Relaxed structures: In2AlN3

One point defect at a time was put into In2AlN3: N vacancy (site 2 of 6); In vacancy (site 3 of 4); Cu interstitial. The perfect cell has 36 atoms. Its lattice was held, and the atoms relaxed.

In2AlN3 (Cm), relaxed in r2SCAN (VASP):
{"group": "Cm", "cell": {"a": 12.4, "b": 3.382, "c": 8.133, "beta": 104.77}, "sites": [["Al", "2a", 0.0557, 0.5, 0.105], ["Al", "2a", 0.2754, 0, 0.0594], ["In", "2a", 0.113, 0.5, 0.7332], ["In", "2a", 0.2202, 0, 0.4323], ["In", "2a", 0.3874, 0.5, 0.7924], ["In", "2a", 0.4449, 0.5, 0.3734], ["N", "2a", 0.096, 0, 0.5703], ["N", "2a", 0.1444, 0, 0.1587], ["N", "2a", 0.2631, 0.5, 0.9392], ["N", "2a", 0.3227, 0.5, 0.5194], ["N", "2a", 0.4271, 0, 0.204], ["N", "2a", 0.4901, 0, 0.8726]]}

A neutral N vacancy (site 2 of 6) in In2AlN3 (Cm), 36-atom cell, relaxed in r2SCAN (VASP):
35
Lattice="-6.1998 -5.0728 0.012 6.1998 -5.0728 -0.012 -2.0588 0 7.8681" pbc="T T T"
Al -2.904 -5.073 0.475
Al 3.271 -7.041 0.561
Al 3.271 -3.105 0.561
Al 0.444 -8.479 0.794
Al 0.497 -5.073 0.819
Al 0.444 -1.666 0.794
N 1.484 -6.789 1.222
N -4.751 -5.073 1.24
N 1.484 -3.357 1.222
N -1.349 -8.438 1.578
N -1.296 -5.073 1.595
N -1.349 -1.708 1.578
In 4.711 -5.073 2.902
In -1.429 -6.733 2.985
In -1.429 -3.413 2.985
In 1.828 -6.773 3.421
In -4.372 -5.073 3.396
In 1.828 -3.373 3.421
N 2.925 -5.073 4.042
N -3.266 -6.753 4.077
N -3.266 -3.393 4.077
N 0.019 -6.744 4.533
N -6.206 -5.073 4.451
N 0.019 -3.402 4.533
In -0.147 -8.482 5.746
In -0.147 -1.664 5.746
In 0.122 -5.073 5.913
In -2.977 -6.734 6.211
In 3.009 -5.073 6.23
In -2.977 -3.412 6.211
N -1.972 -8.494 6.846
N -1.972 -1.651 6.846
N -1.806 -5.073 6.857
N -4.859 -6.683 7.349
N -4.859 -3.463 7.349

A neutral N vacancy (site 2 of 6) in In2AlN3 (Cm), 36-atom cell, relaxed in PBEsol (VASP):
35
Lattice="-6.1954 -5.069 0.0138 6.1954 -5.069 -0.0138 -2.0598 0 7.8436" pbc="T T T"
Al -2.903 -5.069 0.476
Al 3.272 -7.02 0.554
Al 3.272 -3.118 0.554
Al 0.451 -8.472 0.798
Al 0.499 -5.069 0.822
Al 0.451 -1.666 0.798
N 1.482 -6.78 1.22
N -4.742 -5.069 1.239
N 1.482 -3.358 1.22
N -1.342 -8.434 1.583
N -1.296 -5.069 1.594
N -1.342 -1.704 1.583
In 4.705 -5.069 2.898
In -1.433 -6.728 2.975
In -1.433 -3.41 2.975
In 1.826 -6.767 3.41
In -4.369 -5.069 3.389
In 1.826 -3.37 3.41
N 2.919 -5.069 4.033
N -3.266 -6.748 4.064
N -3.266 -3.39 4.064
N -6.2 -5.069 4.438
N 0.018 -6.74 4.516
N 0.018 -3.398 4.516
In -0.153 -8.476 5.724
In -0.153 -1.662 5.724
In 0.113 -5.069 5.885
In -2.979 -6.729 6.192
In 3 -5.069 6.213
In -2.979 -3.409 6.192
N -1.976 -8.489 6.819
N -1.809 -5.069 6.829
N -1.976 -1.649 6.819
N -4.858 -6.683 7.318
N -4.858 -3.455 7.318

A neutral In vacancy (site 3 of 4) in In2AlN3 (Cm), 36-atom cell, spin-polarized, relaxed in r2SCAN (VASP):
35
Lattice="-6.1998 -5.0728 0.012 6.1998 -5.0728 -0.012 -2.0588 0 7.8681" pbc="T T T"
Al 3.29 -6.764 0.475
Al -2.9 -5.076 0.477
Al 3.3 -3.379 0.465
Al 0.464 -8.488 0.829
Al 0.464 -5.04 0.829
Al 0.484 -1.691 0.836
N 1.41 -6.764 1.097
N 1.469 -3.374 1.242
N -4.731 -5.081 1.254
N -1.326 -8.484 1.613
N -1.326 -5.044 1.613
N -1.321 -1.691 1.598
In -1.373 -6.764 2.9
In 4.689 -5.113 2.935
In -1.511 -3.342 2.947
In -4.382 -5.046 3.398
In 1.818 -3.409 3.386
N -3.238 -6.764 4.052
N 2.936 -5.032 4.135
N -3.264 -3.423 4.147
N -0.04 -6.764 4.539
N -6.204 -5.091 4.484
N -0.004 -3.364 4.472
In -0.072 -8.481 5.763
In -0.072 -5.047 5.763
In -0.1 -1.691 5.773
In -3.003 -6.764 6.212
In 3.171 -5.096 6.249
In -3.028 -3.359 6.261
N -1.905 -8.461 6.858
N -1.905 -5.067 6.858
N -1.9 -1.691 6.884
N -4.846 -6.764 7.392
N 1.334 -5.07 7.398
N -4.865 -3.385 7.41

A neutral In vacancy (site 3 of 4) in In2AlN3 (Cm), 36-atom cell, spin-polarized, relaxed in PBEsol (VASP):
35
Lattice="-6.1954 -5.069 0.0138 6.1954 -5.069 -0.0138 -2.0598 0 7.8436" pbc="T T T"
Al 3.271 -6.759 0.477
Al -2.898 -5.072 0.477
Al 3.297 -3.376 0.463
Al 0.475 -8.469 0.836
Al 0.475 -5.048 0.836
Al 0.485 -1.69 0.84
N 1.409 -6.759 1.095
N 1.47 -3.371 1.24
N -4.726 -5.077 1.254
N -1.323 -8.475 1.613
N -1.323 -5.042 1.613
N -1.323 -1.69 1.599
In -1.368 -6.759 2.898
In 4.683 -5.107 2.928
In -1.513 -3.341 2.942
In -4.376 -5.039 3.39
In 1.82 -3.409 3.377
N -3.239 -6.759 4.041
N 2.936 -5.023 4.118
N -3.259 -3.425 4.132
N -0.037 -6.759 4.522
N -6.197 -5.086 4.471
N -0.002 -3.362 4.457
In -0.079 -8.467 5.738
In -0.079 -5.05 5.738
In -0.103 -1.69 5.753
In -3.005 -6.759 6.193
In 3.162 -5.093 6.222
In -3.033 -3.356 6.236
N -1.91 -8.456 6.831
N -1.91 -5.062 6.831
N -1.905 -1.69 6.856
N -4.844 -6.759 7.363
N 1.329 -5.065 7.368
N -4.866 -3.383 7.381

A neutral Cu interstitial in In2AlN3 (Cm), 36-atom cell, relaxed in r2SCAN (VASP):
37
Lattice="-6.1998 -5.0728 0.012 6.1998 -5.0728 -0.012 -2.0588 0 7.8681" pbc="T T T"
Al 3.487 -6.547 0.415
Al -2.766 -5.117 0.416
Al 3.241 -3.355 0.395
Al 0.02 -8.921 0.681
Al 0.557 -5.032 0.801
Al 0.528 -1.723 0.774
N -4.713 -5.115 1.209
N 1.474 -3.335 1.178
N 1.789 -6.393 1.305
Cu -4.157 -3.205 1.344
N -1.487 -8.516 1.623
N -1.237 -5.097 1.573
N -1.198 -1.621 1.576
In -1.42 -6.771 2.912
In -1.437 -3.368 2.873
In 4.74 -5.111 2.993
In 1.852 -3.341 3.324
In 1.826 -6.725 3.457
In -4.352 -5.054 3.453
N -3.241 -6.749 4.042
N 2.916 -5.021 4.02
N -3.225 -3.354 4.076
N 0.032 -3.357 4.415
N -0.006 -6.776 4.497
N -6.173 -5.028 4.525
In -0.102 -5.036 5.706
In -0.077 -1.693 5.725
In -0.065 -8.428 5.827
In 3.193 -5.097 6.068
In -2.99 -6.755 6.181
In -2.983 -3.381 6.221
N -1.948 -8.483 6.808
N -1.892 -1.668 6.826
N -1.882 -5.078 6.85
N -4.829 -6.756 7.347
N 1.407 -4.971 7.257
N -4.817 -3.326 7.465

A neutral Cu interstitial in In2AlN3 (Cm), 36-atom cell, relaxed in PBEsol (VASP):
37
Lattice="-6.1954 -5.069 0.0138 6.1954 -5.069 -0.0138 -2.0598 0 7.8436" pbc="T T T"
Al 3.485 -6.547 0.409
Al -2.763 -5.115 0.413
Al 3.238 -3.354 0.392
Al 0.028 -8.905 0.68
Al 0.556 -5.035 0.804
Al 0.534 -1.719 0.778
N -4.7 -5.108 1.208
N 1.474 -3.338 1.177
N 1.779 -6.412 1.299
Cu -4.123 -3.217 1.363
N -1.485 -8.503 1.626
N -1.236 -5.093 1.574
N -1.196 -1.618 1.577
In -1.424 -6.763 2.906
In -1.446 -3.364 2.863
In 4.733 -5.104 2.982
In 1.846 -3.338 3.316
In -4.351 -5.051 3.446
In 1.823 -6.718 3.451
N -3.243 -6.744 4.027
N 2.912 -5.016 4.004
N -3.228 -3.35 4.067
N 0.026 -3.354 4.397
N -0.008 -6.769 4.483
N -6.17 -5.023 4.51
In -0.109 -5.03 5.684
In -0.084 -1.69 5.701
In -0.065 -8.421 5.806
In 3.188 -5.088 6.049
In -2.993 -6.748 6.158
In -2.982 -3.376 6.205
N -1.946 -8.469 6.774
N -1.887 -5.075 6.823
N -1.894 -1.662 6.8
N 1.4 -4.968 7.226
N -4.83 -6.754 7.315
N -4.814 -3.322 7.437
